Relaxed structures: ZnSnO3

In ZnSnO3, one Sn atom in 8 was replaced by Ag, Te or Au. All runs used one cell of 40 atoms, in which the atoms and the lattice relaxed.

Ag substituting for Sn in ZnSnO3 (R3c), 1 in 8, spin-polarized, relaxed in r2SCAN (our DFT code):
{"group": "R3", "cell": {"a": 10.542, "c": 14.02}, "sites": [["Ag", "3a", 0, 0, 0.785], ["O", "9b", 0.017, 0.1785, 0.2124], ["O", "9b", 0.0175, 0.3391, 0.7126], ["O", "9b", 0.0175, 0.8342, 0.7146], ["O", "9b", 0.0188, 0.6793, 0.213], ["O", "9b", 0.1547, 0.1483, 0.3793], ["O", "9b", 0.155, 0.0029, 0.8831], ["O", "9b", 0.1608, 0.6788, 0.7128], ["O", "9b", 0.1612, 0.4824, 0.2128], ["Sn", "3a", 0, 0, 0.2816], ["Sn", "9b", 0.0003, 0.4999, 0.7823], ["Sn", "9b", 0.0016, 0.5012, 0.2823], ["Zn", "3a", 0, 0, 0.4997], ["Zn", "3a", 0, 0, 0.9956], ["Zn", "9b", 0, 0.5, 0.0006], ["Zn", "9b", 0.0013, 0.5018, 0.4985]]}

Ag substituting for Sn in ZnSnO3 (R3c), 1 in 8, spin-polarized, relaxed in PBEsol (our DFT code):
{"group": "R3", "cell": {"a": 10.556, "c": 14.002}, "sites": [["Ag", "3a", 0, 0, 0.7847], ["O", "9b", 0.0165, 0.1796, 0.2127], ["O", "9b", 0.0168, 0.3377, 0.7128], ["O", "9b", 0.0177, 0.8338, 0.7154], ["O", "9b", 0.0184, 0.6806, 0.2136], ["O", "9b", 0.1534, 0.1489, 0.3798], ["O", "9b", 0.1537, 0.0017, 0.8833], ["O", "9b", 0.1622, 0.6799, 0.7132], ["O", "9b", 0.163, 0.4827, 0.2133], ["Sn", "3a", 0, 0, 0.2808], ["Sn", "9b", 0.0002, 0.5, 0.7816], ["Sn", "9b", 0.0018, 0.5012, 0.2816], ["Zn", "3a", 0, 0, 0.4987], ["Zn", "3a", 0, 0, 0.995], ["Zn", "9b", 0.0013, 0.5016, 0.4977], ["Zn", "9b", 0.1666, 0.8327, 0.3332]]}

Ag substituting for Sn in ZnSnO3 (R3c), 1 in 8, spin-polarized, relaxed in HSE06 (our DFT code):
{"group": "R3", "cell": {"a": 10.53, "c": 14.017}, "sites": [["Ag", "3a", 0, 0, 0.7862], ["O", "9b", 0.0175, 0.1778, 0.212], ["O", "9b", 0.0182, 0.3407, 0.712], ["O", "9b", 0.0183, 0.8372, 0.7146], ["O", "9b", 0.0197, 0.6788, 0.2131], ["O", "9b", 0.1552, 0.1479, 0.3792], ["O", "9b", 0.1553, 0.0048, 0.8819], ["O", "9b", 0.1592, 0.6782, 0.7125], ["O", "9b", 0.1598, 0.4818, 0.2125], ["Sn", "3a", 0, 0, 0.282], ["Sn", "9b", 0.0001, 0.4998, 0.7827], ["Sn", "9b", 0.0016, 0.5011, 0.2828], ["Zn", "3a", 0, 0, 0.5], ["Zn", "3a", 0, 0, 0.9973], ["Zn", "9b", 0.0013, 0.502, 0.4988], ["Zn", "9b", 0.1666, 0.3336, 0.3343]]}

Te substituting for Sn in ZnSnO3 (R3c), 1 in 8, relaxed in r2SCAN (our DFT code):
{"group": "R3", "cell": {"a": 10.597, "c": 14.068}, "sites": [["O", "9b", 0.0177, 0.826, 0.7133], ["O", "9b", 0.0178, 0.6791, 0.2116], ["O", "9b", 0.0187, 0.1787, 0.2132], ["O", "9b", 0.0189, 0.3395, 0.7134], ["O", "9b", 0.1543, 0.1468, 0.3795], ["O", "9b", 0.1552, 0.0043, 0.8801], ["O", "9b", 0.1602, 0.4827, 0.2136], ["O", "9b", 0.1607, 0.6755, 0.7125], ["Sn", "3a", 0, 0, 0.2827], ["Sn", "9b", 0.1655, 0.8309, 0.6157], ["Sn", "9b", 0.1668, 0.3345, 0.1159], ["Te", "3a", 0, 0, 0.7829], ["Zn", "3a", 0, 0, 0.0075], ["Zn", "3a", 0, 0, 0.5003], ["Zn", "9b", 0.0033, 0.5003, 0.9994], ["Zn", "9b", 0.1677, 0.8306, 0.8322]]}

Te substituting for Sn in ZnSnO3 (R3c), 1 in 8, relaxed in PBEsol (our DFT code):
{"group": "R3", "cell": {"a": 10.603, "c": 14.079}, "sites": [["O", "9b", 0.0164, 0.679, 0.2116], ["O", "9b", 0.0164, 0.8286, 0.712], ["O", "9b", 0.0187, 0.3377, 0.7147], ["O", "9b", 0.0193, 0.1804, 0.2143], ["O", "9b", 0.1533, 0.1479, 0.3801], ["O", "9b", 0.1545, 0.0022, 0.8815], ["O", "9b", 0.1618, 0.4827, 0.2139], ["O", "9b", 0.1624, 0.678, 0.7136], ["Sn", "3a", 0, 0, 0.2825], ["Sn", "9b", 0.1659, 0.8316, 0.615], ["Sn", "9b", 0.1672, 0.8328, 0.1152], ["Te", "3a", 0, 0, 0.7815], ["Zn", "3a", 0, 0, 0.0046], ["Zn", "3a", 0, 0, 0.4999], ["Zn", "9b", 0.0031, 0.4998, 0.9981], ["Zn", "9b", 0.1686, 0.3376, 0.832]]}

Te substituting for Sn in ZnSnO3 (R3c), 1 in 8, relaxed in HSE06 (our DFT code):
{"group": "R3", "cell": {"a": 10.586, "c": 14.078}, "sites": [["O", "9b", 0.0184, 0.6786, 0.2112], ["O", "9b", 0.0188, 0.8268, 0.7132], ["O", "9b", 0.019, 0.178, 0.2128], ["O", "9b", 0.0195, 0.3408, 0.7131], ["O", "9b", 0.1547, 0.1461, 0.3793], ["O", "9b", 0.1556, 0.0061, 0.8796], ["O", "9b", 0.1588, 0.4821, 0.2134], ["O", "9b", 0.1595, 0.6744, 0.7121], ["Sn", "3a", 0, 0, 0.283], ["Sn", "9b", 0.1651, 0.8308, 0.6161], ["Sn", "9b", 0.1668, 0.3347, 0.1163], ["Te", "3a", 0, 0, 0.7848], ["Zn", "3a", 0, 0, 0.0096], ["Zn", "3a", 0, 0, 0.5004], ["Zn", "9b", 0.003, 0.5004, 0.9999], ["Zn", "9b", 0.1675, 0.8305, 0.8318]]}

Au substituting for Sn in ZnSnO3 (R3c), 1 in 8, spin-polarized, relaxed in r2SCAN (our DFT code):
{"group": "R3", "cell": {"a": 10.552, "c": 14.016}, "sites": [["Au", "3a", 0, 0, 0.7857], ["O", "9b", 0.0169, 0.8347, 0.7142], ["O", "9b", 0.0177, 0.1784, 0.2124], ["O", "9b", 0.018, 0.3396, 0.7124], ["O", "9b", 0.0187, 0.6791, 0.2129], ["O", "9b", 0.1547, 0.1483, 0.3793], ["O", "9b", 0.1554, 0.0027, 0.8821], ["O", "9b", 0.1605, 0.6786, 0.7127], ["O", "9b", 0.161, 0.4824, 0.2127], ["Sn", "3a", 0, 0, 0.282], ["Sn", "9b", 0.0015, 0.5013, 0.2824], ["Sn", "9b", 0.1665, 0.3334, 0.1156], ["Zn", "3a", 0, 0, 0.5003], ["Zn", "3a", 0, 0, 0.9991], ["Zn", "9b", 0.0004, 0.4996, 0.0005], ["Zn", "9b", 0.1657, 0.8319, 0.8319]]}

Au substituting for Sn in ZnSnO3 (R3c), 1 in 8, spin-polarized, relaxed in PBEsol (our DFT code):
{"group": "R3", "cell": {"a": 10.566, "c": 13.999}, "sites": [["Au", "3a", 0, 0, 0.7855], ["O", "9b", 0.017, 0.8345, 0.7151], ["O", "9b", 0.0172, 0.1795, 0.2127], ["O", "9b", 0.0173, 0.3382, 0.7126], ["O", "9b", 0.0185, 0.6805, 0.2136], ["O", "9b", 0.1534, 0.1489, 0.3798], ["O", "9b", 0.1538, 0.0014, 0.8823], ["O", "9b", 0.162, 0.68, 0.7132], ["O", "9b", 0.1628, 0.4827, 0.2132], ["Sn", "3a", 0, 0, 0.2812], ["Sn", "9b", 0.0017, 0.5012, 0.2816], ["Sn", "9b", 0.1666, 0.3335, 0.1148], ["Zn", "3a", 0, 0, 0.4992], ["Zn", "3a", 0, 0, 0.9986], ["Zn", "9b", 0.1657, 0.8319, 0.8312], ["Zn", "9b", 0.1666, 0.3335, 0.333]]}

Au substituting for Sn in ZnSnO3 (R3c), 1 in 8, spin-polarized, relaxed in HSE06 (our DFT code):
{"group": "R3", "cell": {"a": 10.538, "c": 14.019}, "sites": [["Au", "3a", 0, 0, 0.7866], ["O", "9b", 0.0178, 0.8373, 0.714], ["O", "9b", 0.0182, 0.1778, 0.2121], ["O", "9b", 0.0186, 0.341, 0.7121], ["O", "9b", 0.0194, 0.6785, 0.2128], ["O", "9b", 0.1553, 0.1479, 0.3791], ["O", "9b", 0.1558, 0.0046, 0.8813], ["O", "9b", 0.1592, 0.6782, 0.7125], ["O", "9b", 0.1596, 0.4817, 0.2125], ["Sn", "3a", 0, 0, 0.2823], ["Sn", "9b", 0.0015, 0.5012, 0.2828], ["Sn", "9b", 0.1666, 0.3334, 0.116], ["Zn", "3a", 0, 0, 0], ["Zn", "3a", 0, 0, 0.5005], ["Zn", "9b", 0.0001, 0.4995, 0.0009], ["Zn", "9b", 0.1655, 0.832, 0.8322]]}

Au substituting for Sn in ZnSnO3 (R3c), 1 in 8, spin-polarized, relaxed in LDA (SIESTA):
{"group": "R3", "cell": {"a": 10.543, "c": 13.802}, "sites": [["Au", "3a", 0, 0, 0.7832], ["O", "9b", 0.0001, 0.8511, 0.3822], ["O", "9b", 0.0001, 0.6483, 0.8825], ["O", "9b", 0.0021, 0.1524, 0.8846], ["O", "9b", 0.0172, 0.1838, 0.2148], ["O", "9b", 0.0173, 0.8308, 0.7171], ["O", "9b", 0.0175, 0.3341, 0.7147], ["O", "9b", 0.166, 0.6842, 0.7151], ["O", "9b", 0.1673, 0.4822, 0.2154], ["Sn", "3a", 0, 0, 0.2778], ["Sn", "9b", 0.0026, 0.5019, 0.278], ["Sn", "9b", 0.1667, 0.3335, 0.1112], ["Zn", "3a", 0, 0, 0.4964], ["Zn", "3a", 0, 0, 0.9965], ["Zn", "9b", 0.1659, 0.8325, 0.8283], ["Zn", "9b", 0.1669, 0.3339, 0.3298]]}
